Relaxed structures: SiS

One point defect at a time was put into a sheet of SiS: Si vacancy; S-on-Si antisite; S vacancy. The perfect cell has 48 atoms. Its lattice was held, and the atoms relaxed.

A sheet of SiS, relaxed in r2SCAN:
48
Lattice="0 -13.2645 0 11.8715 6.6322 0 0 0 17.0998" pbc="T T F"
S 0.03 -11.606 6.52
S 0.03 -8.29 6.52
S 3.987 -8.29 6.52
S 7.945 -8.29 6.52
S 0.03 -4.974 6.52
S 3.987 -4.974 6.52
S 7.945 -4.974 6.52
S 0.03 -1.658 6.52
S 3.987 -1.658 6.52
S 7.945 -1.658 6.52
S 3.987 1.658 6.52
S 7.945 1.658 6.52
Si 0.03 -9.948 7.895
Si 3.987 -9.948 7.895
Si 0.03 -6.632 7.895
Si 3.987 -6.632 7.895
Si 7.945 -6.632 7.895
Si 0.03 -3.316 7.895
Si 3.987 -3.316 7.895
Si 7.945 -3.316 7.895
Si 0.03 0 7.895
Si 3.987 0 7.895
Si 7.945 0 7.895
Si 7.945 3.316 7.895
Si 2.009 -9.948 9.205
Si 2.009 -6.632 9.205
Si 5.966 -6.632 9.205
Si 9.923 -6.632 9.205
Si 2.009 -3.316 9.205
Si 5.966 -3.316 9.205
Si 9.923 -3.316 9.205
Si 2.009 0 9.205
Si 5.966 0 9.205
Si 9.923 0 9.205
Si 5.966 3.316 9.205
Si 9.923 3.316 9.205
S 2.009 -11.606 10.58
S 2.009 -8.29 10.58
S 5.966 -8.29 10.58
S 2.009 -4.974 10.58
S 5.966 -4.974 10.58
S 9.923 -4.974 10.58
S 2.009 -1.658 10.58
S 5.966 -1.658 10.58
S 9.923 -1.658 10.58
S 5.966 1.658 10.58
S 9.923 1.658 10.58
S 9.923 4.974 10.58

A sheet of SiS, relaxed in PBEsol:
48
Lattice="0 -13.1786 0 11.8585 6.5893 0 0 0 17.0998" pbc="T T F"
S 0.03 -11.531 6.507
S 0.03 -8.237 6.507
S 3.983 -8.237 6.507
S 7.936 -8.237 6.507
S 0.03 -4.942 6.507
S 3.983 -4.942 6.507
S 7.936 -4.942 6.507
S 0.03 -1.647 6.507
S 3.983 -1.647 6.507
S 7.936 -1.647 6.507
S 3.983 1.647 6.507
S 7.936 1.647 6.507
Si 0.03 -9.884 7.897
Si 3.983 -9.884 7.897
Si 0.03 -6.589 7.897
Si 3.983 -6.589 7.897
Si 7.936 -6.589 7.897
Si 0.03 -3.295 7.897
Si 3.983 -3.295 7.897
Si 7.936 -3.295 7.897
Si 0.03 0 7.897
Si 3.983 0 7.897
Si 7.936 0 7.897
Si 7.936 3.295 7.897
Si 2.007 -9.884 9.203
Si 2.007 -6.589 9.203
Si 5.96 -6.589 9.203
Si 9.912 -6.589 9.203
Si 2.007 -3.295 9.203
Si 5.96 -3.295 9.203
Si 9.912 -3.295 9.203
Si 2.007 0 9.203
Si 5.96 0 9.203
Si 9.912 0 9.203
Si 5.96 3.295 9.203
Si 9.912 3.295 9.203
S 2.007 -11.531 10.593
S 2.007 -8.237 10.593
S 5.96 -8.237 10.593
S 2.007 -4.942 10.593
S 5.96 -4.942 10.593
S 9.912 -4.942 10.593
S 2.007 -1.647 10.593
S 5.96 -1.647 10.593
S 9.912 -1.647 10.593
S 5.96 1.647 10.593
S 9.912 1.647 10.593
S 9.912 4.942 10.593

A neutral Si vacancy in a sheet of SiS, 48-atom cell, relaxed in r2SCAN:
47
Lattice="0 -13.2645 0 11.8715 6.6322 0 0 0 17.0998" pbc="T T F"
S 4.167 -8.282 6.416
S 4.167 -4.983 6.416
S 11.722 -1.65 6.416
S 11.722 1.65 6.416
S 8.032 -8.289 6.625
S 8.032 -4.975 6.625
S 7.858 -1.657 6.625
S 7.858 1.657 6.625
S 0.033 -11.732 6.704
S 0.033 -1.533 6.704
S 3.985 -1.533 6.704
S 3.985 1.533 6.704
Si 4.043 -9.91 7.821
Si 4.082 -6.632 7.81
Si 4.043 -3.354 7.821
Si 11.846 -3.278 7.821
Si 11.807 0 7.81
Si 11.846 3.278 7.821
Si 8.11 -6.632 7.998
Si 7.945 -3.316 7.997
Si 7.779 0 7.998
Si 7.945 3.316 7.997
Si 0.328 0 8.266
Si 3.69 0 8.266
Si 2.009 -9.867 8.965
Si 2.009 -3.397 8.965
Si 2.009 -6.632 9.095
Si 6.041 -6.632 9.233
Si 9.848 0 9.233
Si 5.941 -9.926 9.267
Si 5.941 -3.338 9.267
Si 9.948 -3.294 9.267
Si 9.948 3.294 9.267
Si 10.105 -6.632 9.369
Si 5.785 0 9.369
S 2.009 -11.893 9.648
S 2.009 -1.371 9.648
S 2.009 -8.315 10.472
S 2.009 -4.95 10.472
S 5.947 -8.265 10.629
S 5.947 -4.999 10.629
S 9.942 -1.633 10.629
S 9.942 1.633 10.629
S 9.991 -4.929 10.681
S 5.899 -1.703 10.681
S 5.899 1.703 10.681
S 9.991 4.929 10.681

A neutral Si vacancy in a sheet of SiS, 48-atom cell, relaxed in PBEsol:
47
Lattice="0 -13.1786 0 11.8585 6.5893 0 0 0 17.0998" pbc="T T F"
S 4.194 -8.226 6.398
S 4.194 -4.953 6.398
S 11.677 -1.636 6.398
S 11.677 1.636 6.398
S 8.022 -8.235 6.617
S 8.022 -4.943 6.617
S 7.849 -1.646 6.617
S 7.849 1.646 6.617
S 0.013 -11.669 6.706
S 0.013 -1.51 6.706
S 4 -1.51 6.706
S 4 1.51 6.706
Si 4.051 -9.843 7.817
Si 4.093 -6.589 7.808
Si 4.051 -3.336 7.817
Si 11.821 -3.253 7.817
Si 11.779 0 7.808
Si 11.821 3.253 7.817
Si 8.118 -6.589 8.006
Si 7.936 -3.295 8.005
Si 7.754 0 8.006
Si 7.936 3.295 8.005
Si 0.359 0 8.289
Si 3.654 0 8.289
Si 2.007 -9.785 8.94
Si 2.007 -3.393 8.94
Si 2.007 -6.589 9.076
Si 6.047 -6.589 9.236
Si 9.825 0 9.236
Si 5.934 -9.86 9.272
Si 5.934 -3.319 9.272
Si 9.938 -3.271 9.272
Si 9.938 3.271 9.272
Si 10.115 -6.589 9.363
Si 5.757 0 9.363
S 2.007 -11.823 9.627
S 2.007 -1.355 9.627
S 2.007 -8.258 10.473
S 2.007 -4.92 10.473
S 5.938 -8.21 10.649
S 5.938 -4.969 10.649
S 9.934 -1.62 10.649
S 9.934 1.62 10.649
S 9.974 -4.897 10.694
S 5.898 -1.692 10.694
S 5.898 1.692 10.694
S 9.974 4.897 10.694

A neutral S-on-Si antisite in a sheet of SiS, 48-atom cell, relaxed in r2SCAN:
48
Lattice="0 -13.2645 0 11.8715 6.6322 0 0 0 17.0998" pbc="T T F"
S 11.823 -4.911 6.423
S 4.066 -1.721 6.423
S 4.066 1.721 6.423
S 11.823 4.911 6.423
S 7.906 -8.289 6.506
S 7.906 -4.976 6.506
S 7.983 -1.657 6.506
S 7.983 1.657 6.506
S 0.098 -8.317 6.566
S 3.92 -8.317 6.566
S 0.098 -4.948 6.566
S 3.92 -4.948 6.566
Si 0.159 0 7.668
Si 3.858 0 7.668
Si 0.104 -9.991 7.934
Si 3.914 -9.991 7.934
Si 0.033 -6.632 7.9
Si 3.985 -6.632 7.9
Si 8.031 -6.632 7.88
Si 0.104 -3.273 7.934
Si 3.914 -3.273 7.934
Si 7.945 -3.316 7.873
Si 7.858 0 7.88
Si 7.945 3.316 7.873
S 2.009 0 8.754
Si 10.097 -6.632 9.132
Si 5.792 0 9.132
Si 2.009 -6.632 9.201
Si 6.018 -6.632 9.188
Si 5.942 -3.306 9.184
Si 9.947 -3.327 9.184
Si 9.872 0 9.188
Si 5.942 3.306 9.184
Si 9.947 3.327 9.184
Si 2.009 -10.097 9.502
Si 2.009 -3.168 9.502
S 9.992 -4.998 10.526
S 5.897 -1.634 10.526
S 5.897 1.634 10.526
S 9.992 4.998 10.526
S 5.983 -8.3 10.552
S 2.009 -8.232 10.574
S 2.009 -5.032 10.574
S 5.983 -4.965 10.552
S 9.907 -1.667 10.552
S 9.907 1.667 10.552
S 2.009 -11.314 11.123
S 2.009 -1.951 11.123

A neutral S-on-Si antisite in a sheet of SiS, 48-atom cell, relaxed in PBEsol:
48
Lattice="0 -13.1786 0 11.8585 6.5893 0 0 0 17.0998" pbc="T T F"
S 11.795 -4.877 6.41
S 4.077 -1.712 6.41
S 4.077 1.712 6.41
S 11.795 4.877 6.41
S 7.886 -8.235 6.491
S 7.886 -4.944 6.491
S 7.986 -1.645 6.491
S 7.986 1.645 6.491
S 0.118 -8.265 6.561
S 3.895 -8.265 6.561
S 0.118 -4.914 6.561
S 3.895 -4.914 6.561
Si 0.164 0 7.668
Si 3.85 0 7.668
Si 0.111 -9.933 7.939
Si 3.903 -9.933 7.939
Si 0.037 -6.589 7.91
Si 3.977 -6.589 7.91
Si 8.03 -6.589 7.88
Si 7.936 -3.295 7.873
Si 0.111 -3.246 7.939
Si 3.903 -3.246 7.939
Si 7.842 0 7.88
Si 7.936 3.295 7.873
S 2.007 0 8.786
Si 10.095 -6.589 9.123
Si 5.777 0 9.123
Si 2.007 -6.589 9.217
Si 6.018 -6.589 9.181
Si 5.934 -3.284 9.176
Si 9.938 -3.305 9.176
Si 9.854 0 9.181
Si 5.934 3.284 9.176
Si 9.938 3.305 9.176
Si 2.007 -10.064 9.497
Si 2.007 -3.115 9.497
S 9.98 -4.968 10.534
S 5.892 -1.622 10.534
S 5.892 1.622 10.534
S 9.98 4.968 10.534
S 2.007 -8.204 10.589
S 5.978 -8.246 10.561
S 2.007 -4.975 10.589
S 5.978 -4.933 10.561
S 9.894 -1.657 10.561
S 9.894 1.657 10.561
S 2.007 -11.279 11.13
S 2.007 -1.899 11.13

A neutral S vacancy in a sheet of SiS, 48-atom cell, relaxed in r2SCAN:
47
Lattice="0 -13.2645 0 11.8715 6.6322 0 0 0 17.0998" pbc="T T F"
S 11.675 -4.974 6.395
S 4.215 1.658 6.395
S 0.064 -8.274 6.523
S 3.953 -8.274 6.523
S 7.856 -4.974 6.546
S 0.064 -1.674 6.523
S 3.953 -1.674 6.523
S 8.033 1.658 6.546
S 7.945 -8.29 6.555
S 0.114 -4.974 6.615
S 3.904 -4.974 6.615
S 7.945 -1.658 6.555
Si 0.022 -13.215 7.81
Si 0.022 -9.998 7.81
Si 3.996 -9.998 7.81
Si 3.996 0.049 7.81
Si 7.948 -6.626 7.924
Si 7.948 -3.322 7.924
Si 7.941 0.006 7.924
Si 7.941 3.31 7.924
Si 0.041 -6.661 7.952
Si 3.976 -6.661 7.952
Si 0.041 -3.288 7.952
Si 3.976 -3.288 7.952
Si 2.009 -10.311 9.065
Si 2.009 0.363 9.065
Si 5.926 -9.947 9.197
Si 5.975 -6.641 9.237
Si 9.963 -6.634 9.197
Si 5.975 -3.307 9.237
Si 9.963 -3.314 9.197
Si 5.926 -0.002 9.197
Si 9.914 -0.009 9.237
Si 9.914 3.325 9.237
Si 2.009 -6.748 9.272
Si 2.009 -3.201 9.272
S 2.009 -8.604 10.497
S 2.009 -1.345 10.497
S 5.962 -8.309 10.596
S 2.009 -4.974 10.596
S 5.979 -4.974 10.604
S 10.061 -4.974 10.568
S 9.927 -1.677 10.596
S 5.962 -1.639 10.596
S 5.828 1.658 10.568
S 9.91 1.658 10.604
S 9.927 4.993 10.596

A neutral S vacancy in a sheet of SiS, 48-atom cell, relaxed in PBEsol:
47
Lattice="0 -13.1786 0 11.8585 6.5893 0 0 0 17.0998" pbc="T T F"
S 11.598 -4.942 6.392
S 4.274 1.647 6.392
S 0.071 -8.221 6.501
S 3.942 -8.221 6.501
S 7.822 -4.942 6.542
S 0.071 -1.663 6.501
S 3.942 -1.663 6.501
S 8.05 1.647 6.542
S 7.936 -8.237 6.553
S 0.119 -4.942 6.603
S 3.894 -4.942 6.603
S 7.936 -1.647 6.553
Si 0.021 -13.131 7.808
Si 0.021 -9.932 7.808
Si 3.993 -9.932 7.808
Si 3.993 0.048 7.808
Si 0.038 -6.623 7.95
Si 3.975 -6.623 7.95
Si 7.943 -6.581 7.936
Si 0.038 -3.261 7.95
Si 3.975 -3.261 7.95
Si 7.943 -3.303 7.936
Si 7.929 0.009 7.936
Si 7.929 3.286 7.936
Si 2.007 -10.26 9.053
Si 2.007 0.376 9.053
Si 5.912 -9.878 9.2
Si 5.969 -6.602 9.239
Si 9.96 -6.596 9.2
Si 5.969 -3.282 9.239
Si 9.96 -3.288 9.2
Si 5.912 -0.006 9.2
Si 9.903 -0.013 9.239
Si 9.903 3.307 9.239
Si 2.007 -6.71 9.261
Si 2.007 -3.174 9.261
S 2.007 -8.562 10.491
S 2.007 -1.322 10.491
S 5.962 -8.256 10.619
S 2.007 -4.942 10.594
S 5.95 -4.942 10.618
S 10.072 -4.942 10.58
S 9.91 -1.666 10.619
S 5.962 -1.628 10.619
S 5.799 1.647 10.58
S 9.922 1.647 10.618
S 9.91 4.961 10.619
